Relaxed structures from a DFT study of interstitial Ag in Si (Fd-3m)

They can include metastable forms and reference structures, such as a clean host or a free molecule. Learned potentials proposed many of the starting structures, and made any amorphous part.

A periodic cell (AgSi54, charge +1), relaxed in r2SCAN with forces of up to 0.14 eV/Å left:
55
Lattice="8.1665 -8.1665 0 8.1665 0 8.1665 0 -8.1665 8.1665" pbc="T T T"
Si 7.482 -6.124 2.047
Si 4.765 -3.406 2.045
Si 1.98 -0.742 1.974
Si 8.848 -10.208 3.432
Si 6.121 -7.485 3.406
Si 3.405 -4.766 3.407
Si 7.478 -8.841 4.761
Si 4.764 -6.125 4.757
Si 10.159 -6.14 4.76
Si 2.049 -3.41 4.762
Si 7.479 -3.407 4.758
Si 4.75 -0.727 4.76
Si 8.858 -12.916 6.145
Si 6.139 -10.199 6.142
Si 11.554 -10.219 6.144
Si 3.406 -7.484 6.121
Si 8.835 -7.503 6.144
Si 6.122 -4.768 6.122
Si 7.489 -11.565 7.489
Si 10.203 -8.853 7.491
Si 4.765 -8.838 7.475
Si 2.052 -6.124 7.477
Si 7.475 -6.128 7.476
Si 12.928 -6.124 7.54
Si 4.762 -3.414 7.476
Si 10.163 -3.36 7.522
Si 7.526 -0.719 7.52
Si 8.842 -15.628 8.843
Si 11.56 -12.922 8.846
Si 3.426 -10.213 8.842
Si 14.268 -10.204 8.839
Si 6.134 -7.497 8.846
Si 8.851 -4.79 8.842
Si 6.138 -12.918 8.863
Si 8.847 -10.211 8.858
Si 11.555 -7.501 8.864
Si 7.551 -3.339 10.137
Si 10.208 -11.57 10.207
Si 7.488 -8.849 10.205
Si 12.93 -8.846 10.211
Si 4.766 -6.125 10.167
Si 10.212 -6.126 10.213
Si 11.482 -15.741 11.495
Si 14.384 -12.846 11.491
Si 8.841 -12.922 11.566
Si 6.132 -10.212 11.564
Si 11.563 -10.207 11.565
Si 8.853 -7.497 11.565
Ag 12.923 -14.284 12.905
Si 12.945 -11.526 12.925
Si 10.216 -8.844 12.925
Si 7.536 -6.113 12.924
Si 8.845 -10.207 14.271
Si 14.348 -15.709 14.366
Si 11.505 -12.872 14.371

A periodic cell (AgSi54, charge -1), relaxed in r2SCAN:
55
Lattice="8.1665 -8.1665 0 8.1665 0 8.1665 0 -8.1665 8.1665" pbc="T T T"
Si 7.472 -6.12 2.037
Si 4.763 -3.405 2.033
Si 2.048 -0.694 2.038
Si 8.859 -10.215 3.41
Si 6.119 -7.476 3.409
Si 3.402 -4.764 3.415
Si 7.534 -8.798 4.727
Si 10.277 -6.055 4.697
Si 7.47 -3.409 4.749
Si 4.761 -0.696 4.749
Si 4.747 -6.131 4.766
Si 2.037 -3.421 4.765
Si 8.836 -12.937 6.143
Si 11.568 -10.216 6.121
Si 3.394 -7.5 6.142
Si 8.91 -7.424 6.075
Si 6.117 -4.765 6.121
Si 6.213 -10.118 6.159
Si 10.235 -8.798 7.438
Si 7.534 -6.098 7.44
Si 4.737 -3.432 7.45
Si 7.496 -11.564 7.471
Si 4.77 -8.836 7.472
Si 1.953 -6.214 7.456
Si 12.932 -6.12 7.494
Si 10.214 -3.405 7.493
Si 7.423 -0.744 7.538
Si 11.493 -13.01 8.709
Si 6.129 -12.914 8.848
Si 3.417 -10.205 8.848
Si 8.816 -10.12 8.774
Si 6.214 -7.518 8.776
Si 8.799 -15.704 8.887
Si 14.223 -10.28 8.915
Si 11.572 -7.474 8.864
Si 8.861 -4.762 8.865
Si 10.065 -11.514 10.115
Si 4.826 -6.265 10.121
Si 7.491 -8.842 10.194
Si 12.902 -8.823 10.221
Si 10.205 -6.129 10.217
Si 7.511 -3.434 10.224
Ag 12.235 -12.257 10.902
Si 11.599 -15.68 11.558
Si 8.82 -12.901 11.556
Si 6.128 -10.207 11.562
Si 8.843 -7.494 11.587
Si 14.429 -12.988 11.66
Si 11.509 -10.068 11.658
Si 10.12 -8.82 13.004
Si 7.514 -6.212 13.003
Si 13.013 -11.495 13.075
Si 14.264 -15.704 14.341
Si 11.596 -12.904 14.333
Si 8.798 -10.238 14.34

A periodic cell (AgSi54, net moment 1 μB), relaxed in r2SCAN with forces of up to 0.10 eV/Å left:
55
Lattice="8.1665 -8.1665 0 8.1665 0 8.1665 0 -8.1665 8.1665" pbc="T T T"
Si 7.472 -6.121 2.039
Si 4.763 -3.405 2.037
Si 2.046 -0.695 2.04
Si 8.86 -10.216 3.409
Si 6.118 -7.474 3.408
Si 3.404 -4.763 3.412
Si 7.54 -8.793 4.727
Si 10.275 -6.057 4.699
Si 7.469 -3.406 4.748
Si 4.761 -0.697 4.749
Si 4.748 -6.13 4.764
Si 2.038 -3.419 4.764
Si 8.834 -12.938 6.133
Si 11.571 -10.218 6.117
Si 3.395 -7.502 6.131
Si 8.91 -7.422 6.074
Si 6.115 -4.763 6.116
Si 6.229 -10.102 6.169
Si 10.247 -8.794 7.432
Si 1.938 -6.231 7.447
Si 7.538 -6.085 7.434
Si 7.498 -11.564 7.481
Si 4.769 -8.834 7.483
Si 12.93 -6.117 7.497
Si 4.734 -3.434 7.462
Si 10.217 -3.405 7.497
Si 7.421 -0.748 7.537
Si 11.479 -13.021 8.702
Si 8.826 -10.111 8.765
Si 6.221 -7.505 8.767
Si 8.791 -15.71 8.885
Si 6.129 -12.916 8.851
Si 14.224 -10.279 8.914
Si 3.417 -10.205 8.852
Si 11.573 -7.472 8.864
Si 8.863 -4.762 8.866
Si 10.064 -11.516 10.11
Si 4.821 -6.265 10.117
Si 7.49 -8.842 10.198
Si 12.908 -8.83 10.225
Si 10.209 -6.127 10.22
Si 7.505 -3.429 10.228
Ag 12.233 -12.262 10.905
Si 11.593 -15.674 11.554
Si 8.826 -12.906 11.552
Si 6.125 -10.207 11.559
Si 8.843 -7.493 11.58
Si 14.429 -12.985 11.666
Si 11.514 -10.071 11.661
Si 10.113 -8.832 13.01
Si 7.505 -6.221 13.011
Si 13.025 -11.482 13.083
Si 14.253 -15.706 14.346
Si 11.598 -12.903 14.32
Si 8.796 -10.25 14.344

A periodic cell (AgSi128, charge +1), relaxed in r2SCAN:
129
Lattice="10.8887 -10.8887 0 10.8887 0 10.8887 0 -10.8887 10.8887" pbc="T T T"
Si 4.759 -3.404 2.044
Si 2.041 -0.685 2.043
Si 10.209 -8.848 2.053
Si 7.485 -6.125 2.053
Si 11.568 -12.929 3.406
Si 8.846 -10.208 3.41
Si 6.125 -7.487 3.41
Si 3.404 -4.766 3.406
Si 4.704 -0.74 4.706
Si 10.208 -11.569 4.767
Si 7.486 -8.848 4.77
Si 12.922 -8.848 4.766
Si 4.764 -6.125 4.767
Si 10.207 -6.127 4.768
Si 2.042 -3.403 4.762
Si 7.485 -3.411 4.766
Si 11.583 -15.638 6.136
Si 8.847 -12.927 6.128
Si 14.277 -12.944 6.137
Si 6.124 -10.209 6.128
Si 11.565 -10.208 6.128
Si 3.406 -7.486 6.128
Si 8.847 -7.486 6.128
Si 6.125 -4.768 6.128
Si 10.209 -14.285 7.489
Si 7.486 -11.567 7.489
Si 12.923 -11.571 7.489
Si 4.766 -8.847 7.489
Si 10.205 -8.848 7.489
Si 15.596 -8.85 7.49
Si 2.049 -6.124 7.489
Si 7.485 -6.128 7.489
Si 12.922 -6.125 7.489
Si 4.763 -3.41 7.489
Si 10.208 -3.412 7.489
Si 7.484 -0.736 7.489
Si 6.126 -12.927 8.849
Si 3.407 -10.207 8.849
Si 11.565 -7.488 8.849
Si 8.845 -4.768 8.849
Si 11.583 -18.362 8.863
Si 14.291 -15.652 8.852
Si 8.861 -15.639 8.864
Si 11.569 -12.931 8.853
Si 17 -12.945 8.863
Si 8.847 -10.209 8.85
Si 14.277 -10.222 8.864
Si 6.124 -7.486 8.85
Si 10.212 -17.01 10.217
Si 7.487 -14.284 10.213
Si 12.93 -14.292 10.212
Si 4.765 -11.569 10.211
Si 10.208 -11.569 10.211
Si 15.648 -11.575 10.216
Si 2.05 -8.847 10.212
Si 7.486 -8.848 10.209
Si 12.922 -8.848 10.213
Si 4.764 -6.125 10.21
Si 10.207 -6.126 10.211
Si 7.485 -3.411 10.212
Si 12.93 -3.403 10.215
Si 18.373 -8.848 10.267
Si 15.594 -6.067 10.267
Si 10.265 -0.737 10.266
Si 11.582 -21.087 11.584
Si 8.859 -18.363 11.586
Si 14.291 -18.371 11.572
Si 11.572 -15.65 11.575
Si 17.009 -15.653 11.572
Si 6.135 -15.639 11.585
Si 3.404 -12.929 11.569
Si 8.851 -12.93 11.573
Si 14.288 -12.934 11.576
Si 19.725 -12.943 11.585
Si 6.126 -10.208 11.568
Si 11.569 -10.213 11.572
Si 17 -10.222 11.587
Si 8.846 -7.487 11.568
Si 14.278 -7.496 11.585
Si 11.567 -4.766 11.569
Si 12.93 -17.014 12.934
Si 10.209 -14.292 12.934
Si 15.652 -14.293 12.935
Si 7.486 -11.57 12.926
Si 12.93 -11.571 12.935
Si 18.375 -11.57 12.941
Si 4.763 -8.847 12.925
Si 10.209 -8.848 12.926
Si 15.651 -8.847 12.941
Si 7.486 -6.125 12.925
Si 12.931 -6.121 12.932
Si 10.212 -3.402 12.932
Si 14.276 -21.086 14.278
Si 11.569 -18.372 14.294
Si 17.001 -18.362 14.28
Si 8.85 -15.653 14.294
Si 14.289 -15.651 14.293
Si 19.725 -15.637 14.278
Si 6.135 -12.945 14.279
Si 11.571 -12.934 14.293
Si 17.01 -12.931 14.294
Si 8.86 -10.221 14.281
Si 14.291 -10.212 14.294
Si 11.585 -7.497 14.278
Si 7.487 -8.847 15.599
Si 10.269 -6.064 15.592
Si 15.649 -17.011 15.653
Si 12.93 -14.292 15.656
Si 18.375 -14.284 15.655
Si 10.211 -11.574 15.653
Si 15.654 -11.569 15.656
Si 12.938 -8.847 15.655
Si 16.932 -21.179 16.939
Si 19.819 -18.292 16.936
Si 14.277 -18.363 17.004
Si 11.568 -15.653 17.012
Si 17.001 -15.639 17.004
Si 8.859 -12.945 17.004
Si 14.292 -12.93 17.012
Si 11.583 -10.221 17.004
Ag 18.373 -19.728 18.356
Si 18.377 -16.957 18.377
Si 15.652 -14.283 18.377
Si 12.939 -11.57 18.378
Si 10.264 -8.845 18.377
Si 14.277 -15.638 19.726
Si 11.583 -12.944 19.727
Si 19.808 -21.17 19.814
Si 16.939 -18.3 19.817

A periodic cell (AgSi54, charge +1), relaxed in HSE06:
55
Lattice="8.1665 -8.1665 0 8.1665 0 8.1665 0 -8.1665 8.1665" pbc="T T T"
Si 7.484 -6.126 2.043
Si 4.763 -3.404 2.044
Si 1.985 -0.736 1.977
Si 8.847 -10.208 3.425
Si 6.124 -7.485 3.406
Si 3.404 -4.766 3.406
Si 7.48 -8.844 4.761
Si 4.764 -6.125 4.757
Si 10.151 -6.14 4.761
Si 2.047 -3.408 4.76
Si 7.481 -3.407 4.761
Si 4.749 -0.734 4.76
Si 8.86 -12.916 6.144
Si 6.141 -10.198 6.145
Si 11.554 -10.222 6.145
Si 3.405 -7.484 6.124
Si 8.832 -7.504 6.146
Si 6.121 -4.767 6.123
Si 7.492 -11.566 7.492
Si 10.203 -8.853 7.491
Si 4.764 -8.841 7.478
Si 2.05 -6.125 7.478
Si 7.478 -6.125 7.478
Si 12.928 -6.125 7.546
Si 4.764 -3.411 7.479
Si 10.168 -3.364 7.517
Si 7.522 -0.716 7.515
Si 8.841 -15.635 8.842
Si 11.56 -12.922 8.844
Si 3.42 -10.214 8.842
Si 14.272 -10.202 8.842
Si 6.136 -7.499 8.842
Si 8.852 -4.784 8.843
Si 6.137 -12.917 8.865
Si 8.846 -10.21 8.86
Si 11.555 -7.502 8.865
Si 7.545 -3.343 10.14
Si 10.207 -11.571 10.207
Si 7.486 -8.849 10.208
Si 12.93 -8.845 10.212
Si 4.767 -6.126 10.156
Si 10.212 -6.125 10.211
Si 11.481 -15.74 11.497
Si 14.383 -12.844 11.492
Si 8.839 -12.923 11.565
Si 6.132 -10.216 11.566
Si 11.561 -10.204 11.565
Si 8.856 -7.496 11.564
Ag 12.926 -14.283 12.895
Si 12.945 -11.517 12.926
Si 10.215 -8.843 12.927
Si 7.542 -6.112 12.923
Si 8.846 -10.207 14.276
Si 14.347 -15.709 14.364
Si 11.507 -12.874 14.369

A periodic cell (AgSi54, net moment 1 μB), relaxed in HSE06:
55
Lattice="8.1665 -8.1665 0 8.1665 0 8.1665 0 -8.1665 8.1665" pbc="T T T"
Si 7.482 -6.125 2.037
Si 4.764 -3.406 2.037
Si 1.979 -0.743 1.971
Si 8.848 -10.208 3.437
Si 6.121 -7.485 3.403
Si 3.405 -4.767 3.404
Si 7.48 -8.843 4.762
Si 4.764 -6.125 4.753
Si 10.164 -6.135 4.761
Si 2.046 -3.409 4.763
Si 7.482 -3.406 4.755
Si 4.756 -0.725 4.761
Si 8.856 -12.922 6.145
Si 6.133 -10.199 6.143
Si 11.558 -10.218 6.144
Si 3.404 -7.484 6.123
Si 8.837 -7.498 6.144
Si 6.123 -4.767 6.123
Si 7.486 -11.568 7.489
Si 4.765 -8.839 7.477
Si 10.207 -8.849 7.49
Si 2.05 -6.124 7.478
Si 7.478 -6.128 7.477
Si 12.928 -6.127 7.513
Si 4.761 -3.411 7.477
Si 10.152 -3.345 7.52
Si 7.541 -0.734 7.517
Si 8.841 -15.633 8.845
Si 3.422 -10.212 8.845
Si 14.271 -10.202 8.843
Si 8.854 -4.787 8.844
Si 6.128 -12.928 8.858
Si 11.563 -12.925 8.851
Si 8.847 -10.211 8.86
Si 6.131 -7.493 8.85
Si 11.563 -7.492 8.86
Si 7.552 -3.337 10.134
Si 10.207 -11.568 10.211
Si 7.489 -8.85 10.209
Si 12.929 -8.846 10.203
Si 4.765 -6.125 10.169
Si 10.212 -6.126 10.204
Si 11.478 -15.745 11.503
Si 14.388 -12.839 11.498
Si 8.84 -12.929 11.57
Si 6.127 -10.215 11.569
Si 11.566 -10.203 11.57
Si 8.855 -7.49 11.569
Ag 12.926 -14.284 12.896
Si 12.937 -11.527 12.928
Si 10.213 -8.844 12.921
Si 7.531 -6.119 12.925
Si 8.847 -10.207 14.277
Si 14.351 -15.715 14.374
Si 11.501 -12.871 14.379

A periodic cell (AgSi54, charge -1), relaxed in HSE06:
55
Lattice="8.1665 -8.1665 0 8.1665 0 8.1665 0 -8.1665 8.1665" pbc="T T T"
Si 7.475 -6.118 2.041
Si 4.762 -3.407 2.032
Si 2.049 -0.692 2.041
Si 8.858 -10.218 3.406
Si 6.117 -7.477 3.406
Si 3.404 -4.762 3.415
Si 7.536 -8.797 4.72
Si 10.272 -6.061 4.701
Si 7.472 -3.41 4.746
Si 4.758 -0.693 4.747
Si 4.751 -6.128 4.762
Si 2.04 -3.417 4.762
Si 8.839 -12.932 6.141
Si 11.572 -10.218 6.122
Si 3.399 -7.497 6.139
Si 8.904 -7.429 6.081
Si 6.114 -4.761 6.122
Si 6.223 -10.109 6.166
Si 10.241 -8.799 7.436
Si 1.945 -6.222 7.449
Si 7.532 -6.092 7.439
Si 7.493 -11.569 7.473
Si 4.765 -8.839 7.474
Si 12.926 -6.117 7.492
Si 4.734 -3.435 7.458
Si 10.218 -3.408 7.493
Si 7.429 -0.74 7.531
Si 11.482 -13.019 8.709
Si 8.809 -10.113 8.767
Si 6.222 -7.527 8.77
Si 8.797 -15.704 8.892
Si 6.126 -12.92 8.852
Si 14.227 -10.274 8.911
Si 3.414 -10.207 8.853
Si 11.575 -7.477 8.866
Si 8.859 -4.759 8.868
Si 10.062 -11.507 10.106
Si 4.834 -6.268 10.111
Si 7.487 -8.847 10.201
Si 12.901 -8.831 10.224
Si 10.211 -6.124 10.214
Si 7.503 -3.435 10.225
Ag 12.233 -12.261 10.905
Si 11.6 -15.672 11.555
Si 8.828 -12.9 11.555
Si 6.121 -10.211 11.566
Si 8.845 -7.49 11.579
Si 14.431 -12.995 11.669
Si 11.501 -10.067 11.667
Si 10.113 -8.812 13.009
Si 7.522 -6.219 13.01
Si 13.023 -11.484 13.075
Si 14.259 -15.702 14.342
Si 11.598 -12.901 14.323
Si 8.8 -10.244 14.341

A periodic cell (AgSi54, net moment 1 μB), relaxed in HSE06:
55
Lattice="8.1665 -8.1665 0 8.1665 0 8.1665 0 -8.1665 8.1665" pbc="T T T"
Si 7.471 -6.122 2.035
Si 4.763 -3.404 2.038
Si 2.045 -0.696 2.037
Si 8.861 -10.213 3.411
Si 6.12 -7.474 3.41
Si 3.403 -4.765 3.41
Si 7.535 -8.798 4.733
Si 10.269 -6.062 4.705
Si 4.749 -6.13 4.764
Si 2.039 -3.419 4.763
Si 7.469 -3.407 4.75
Si 4.761 -0.697 4.751
Si 8.836 -12.936 6.135
Si 11.566 -10.215 6.119
Si 3.396 -7.499 6.133
Si 8.906 -7.427 6.08
Si 6.118 -4.766 6.119
Si 6.22 -10.112 6.169
Si 10.239 -8.8 7.44
Si 1.948 -6.22 7.446
Si 7.533 -6.094 7.441
Si 7.497 -11.566 7.479
Si 4.768 -8.835 7.48
Si 12.933 -6.121 7.495
Si 4.737 -3.43 7.457
Si 10.214 -3.402 7.495
Si 7.428 -0.741 7.533
Si 11.484 -13.015 8.701
Si 8.821 -10.12 8.773
Si 6.212 -7.511 8.774
Si 8.799 -15.703 8.881
Si 6.127 -12.916 8.85
Si 14.23 -10.272 8.907
Si 3.417 -10.206 8.85
Si 11.571 -7.472 8.862
Si 8.862 -4.763 8.863
Si 10.061 -11.521 10.114
Si 4.816 -6.269 10.12
Si 7.491 -8.841 10.197
Si 12.911 -8.825 10.222
Si 10.206 -6.129 10.219
Si 7.51 -3.425 10.225
Ag 12.231 -12.266 10.908
Si 11.589 -15.678 11.556
Si 8.821 -12.91 11.554
Si 6.127 -10.206 11.561
Si 8.842 -7.494 11.583
Si 14.433 -12.98 11.662
Si 11.518 -10.067 11.657
Si 10.123 -8.827 13.004
Si 7.509 -6.211 13.004
Si 13.019 -11.486 13.083
Si 14.261 -15.702 14.338
Si 11.595 -12.905 14.325
Si 8.799 -10.241 14.338

A periodic cell (AgSi54, charge +1), relaxed in DD-RSH-CAM:
55
Lattice="8.1665 -8.1665 0 8.1665 0 8.1665 0 -8.1665 8.1665" pbc="T T T"
Si 7.483 -6.125 2.044
Si 4.763 -3.405 2.044
Si 1.982 -0.739 1.975
Si 8.847 -10.208 3.428
Si 6.123 -7.485 3.407
Si 3.404 -4.766 3.407
Si 7.479 -8.843 4.761
Si 4.764 -6.125 4.757
Si 10.149 -6.14 4.761
Si 2.048 -3.409 4.76
Si 7.481 -3.408 4.76
Si 4.749 -0.735 4.76
Si 8.86 -12.916 6.144
Si 6.141 -10.198 6.146
Si 11.553 -10.222 6.146
Si 3.406 -7.484 6.123
Si 8.832 -7.504 6.147
Si 6.121 -4.768 6.123
Si 7.492 -11.566 7.492
Si 10.203 -8.854 7.491
Si 4.764 -8.84 7.477
Si 2.05 -6.125 7.477
Si 7.477 -6.125 7.477
Si 12.928 -6.125 7.547
Si 4.764 -3.412 7.478
Si 10.165 -3.362 7.519
Si 7.524 -0.719 7.517
Si 8.842 -15.633 8.842
Si 11.559 -12.921 8.844
Si 3.421 -10.214 8.843
Si 14.27 -10.202 8.842
Si 6.136 -7.499 8.842
Si 8.852 -4.786 8.843
Si 6.137 -12.917 8.865
Si 8.846 -10.21 8.861
Si 11.554 -7.502 8.866
Si 7.548 -3.341 10.138
Si 10.208 -11.571 10.206
Si 7.486 -8.848 10.207
Si 12.93 -8.845 10.212
Si 4.767 -6.126 10.154
Si 10.212 -6.125 10.211
Si 11.479 -15.742 11.494
Si 14.385 -12.841 11.49
Si 8.838 -12.923 11.565
Si 6.132 -10.216 11.566
Si 11.561 -10.204 11.565
Si 8.856 -7.497 11.564
Ag 12.926 -14.283 12.896
Si 12.946 -11.516 12.926
Si 10.215 -8.843 12.926
Si 7.543 -6.112 12.923
Si 8.846 -10.207 14.275
Si 14.35 -15.711 14.367
Si 11.504 -12.872 14.372

A periodic cell (AgSi54, net moment 1 μB), relaxed in DD-RSH-CAM:
55
Lattice="8.1665 -8.1665 0 8.1665 0 8.1665 0 -8.1665 8.1665" pbc="T T T"
Si 7.482 -6.128 2.035
Si 4.762 -3.405 2.036
Si 1.982 -0.74 1.973
Si 8.847 -10.208 3.432
Si 6.123 -7.486 3.404
Si 3.404 -4.767 3.404
Si 7.481 -8.845 4.761
Si 4.764 -6.125 4.752
Si 10.153 -6.134 4.762
Si 2.046 -3.407 4.76
Si 7.484 -3.406 4.759
Si 4.757 -0.735 4.761
Si 8.859 -12.92 6.145
Si 6.135 -10.198 6.146
Si 11.557 -10.222 6.146
Si 3.405 -7.484 6.125
Si 8.833 -7.5 6.146
Si 6.122 -4.767 6.124
Si 7.488 -11.568 7.491
Si 10.206 -8.851 7.49
Si 4.763 -8.842 7.478
Si 2.047 -6.126 7.477
Si 7.481 -6.124 7.478
Si 12.928 -6.127 7.521
Si 4.765 -3.408 7.479
Si 10.154 -3.347 7.517
Si 7.539 -0.733 7.515
Si 8.84 -15.637 8.844
Si 11.561 -12.924 8.845
Si 3.417 -10.214 8.846
Si 14.274 -10.2 8.846
Si 6.134 -7.495 8.844
Si 8.855 -4.782 8.845
Si 6.129 -12.927 8.861
Si 8.846 -10.209 8.863
Si 11.562 -7.494 8.862
Si 7.548 -3.34 10.137
Si 10.207 -11.569 10.21
Si 7.487 -8.848 10.21
Si 12.931 -8.845 10.203
Si 4.766 -6.125 10.156
Si 10.213 -6.125 10.201
Si 11.476 -15.745 11.503
Si 14.388 -12.838 11.498
Si 8.835 -12.928 11.567
Si 6.13 -10.221 11.569
Si 11.563 -10.198 11.568
Si 8.86 -7.492 11.567
Ag 12.928 -14.284 12.893
Si 12.936 -11.516 12.927
Si 10.213 -8.844 12.924
Si 7.541 -6.119 12.925
Si 8.847 -10.206 14.281
Si 14.352 -15.715 14.376
Si 11.501 -12.871 14.38

A periodic cell (AgSi54, charge -1), relaxed in DD-RSH-CAM:
55
Lattice="8.1665 -8.1665 0 8.1665 0 8.1665 0 -8.1665 8.1665" pbc="T T T"
Si 7.474 -6.118 2.04
Si 4.762 -3.407 2.032
Si 2.049 -0.692 2.04
Si 8.859 -10.218 3.407
Si 6.116 -7.477 3.406
Si 3.404 -4.762 3.415
Si 7.538 -8.796 4.718
Si 10.273 -6.06 4.7
Si 7.472 -3.411 4.746
Si 4.758 -0.693 4.747
Si 4.752 -6.128 4.76
Si 2.04 -3.416 4.76
Si 8.84 -12.931 6.141
Si 11.573 -10.219 6.123
Si 3.4 -7.496 6.139
Si 8.905 -7.427 6.081
Si 6.113 -4.76 6.123
Si 6.227 -10.104 6.17
Si 10.243 -8.798 7.433
Si 1.941 -6.227 7.445
Si 7.533 -6.09 7.436
Si 7.492 -11.57 7.473
Si 4.764 -8.839 7.475
Si 12.926 -6.116 7.491
Si 4.733 -3.436 7.46
Si 10.219 -3.409 7.492
Si 7.428 -0.741 7.532
Si 11.477 -13.024 8.706
Si 8.808 -10.11 8.764
Si 6.225 -7.527 8.768
Si 8.796 -15.706 8.893
Si 6.126 -12.92 8.854
Si 14.227 -10.275 8.912
Si 3.414 -10.207 8.855
Si 11.575 -7.476 8.867
Si 8.859 -4.759 8.869
Si 10.06 -11.504 10.102
Si 4.836 -6.27 10.107
Si 7.487 -8.848 10.202
Si 12.901 -8.833 10.224
Si 10.212 -6.123 10.213
Si 7.501 -3.435 10.226
Ag 12.233 -12.261 10.905
Si 11.6 -15.671 11.555
Si 8.829 -12.9 11.555
Si 6.12 -10.212 11.568
Si 8.846 -7.489 11.578
Si 14.434 -12.998 11.674
Si 11.499 -10.065 11.67
Si 10.11 -8.811 13.011
Si 7.523 -6.222 13.013
Si 13.028 -11.479 13.078
Si 14.257 -15.703 14.345
Si 11.6 -12.9 14.321
Si 8.799 -10.246 14.343

A periodic cell (AgSi54, net moment 1 μB), relaxed in DD-RSH-CAM:
55
Lattice="8.1665 -8.1665 0 8.1665 0 8.1665 0 -8.1665 8.1665" pbc="T T T"
Si 7.471 -6.122 2.035
Si 4.763 -3.404 2.037
Si 2.045 -0.696 2.037
Si 8.86 -10.214 3.411
Si 6.12 -7.474 3.41
Si 3.403 -4.765 3.41
Si 7.536 -8.797 4.731
Si 10.27 -6.061 4.704
Si 7.469 -3.407 4.749
Si 4.76 -0.697 4.75
Si 4.75 -6.129 4.762
Si 2.039 -3.419 4.762
Si 8.836 -12.935 6.134
Si 11.567 -10.216 6.12
Si 3.397 -7.499 6.133
Si 8.907 -7.426 6.08
Si 6.117 -4.766 6.12
Si 6.225 -10.107 6.173
Si 10.241 -8.798 7.438
Si 1.943 -6.225 7.443
Si 7.534 -6.092 7.439
Si 7.496 -11.567 7.48
Si 4.767 -8.836 7.481
Si 12.933 -6.12 7.494
Si 4.735 -3.432 7.459
Si 10.215 -3.403 7.494
Si 7.426 -0.742 7.534
Si 11.479 -13.02 8.698
Si 8.82 -10.117 8.77
Si 6.215 -7.512 8.771
Si 8.797 -15.704 8.883
Si 6.126 -12.916 8.851
Si 14.229 -10.273 8.909
Si 3.416 -10.207 8.851
Si 11.572 -7.472 8.863
Si 8.863 -4.762 8.864
Si 10.059 -11.517 10.109
Si 4.82 -6.271 10.116
Si 7.49 -8.842 10.198
Si 12.91 -8.827 10.223
Si 10.207 -6.128 10.218
Si 7.508 -3.426 10.226
Ag 12.231 -12.266 10.908
Si 11.59 -15.677 11.556
Si 8.823 -12.91 11.553
Si 6.126 -10.207 11.562
Si 8.843 -7.493 11.582
Si 14.435 -12.984 11.666
Si 11.515 -10.065 11.661
Si 10.119 -8.826 13.007
Si 7.511 -6.215 13.008
Si 13.024 -11.481 13.085
Si 14.259 -15.703 14.341
Si 11.597 -12.904 14.323
Si 8.798 -10.243 14.34
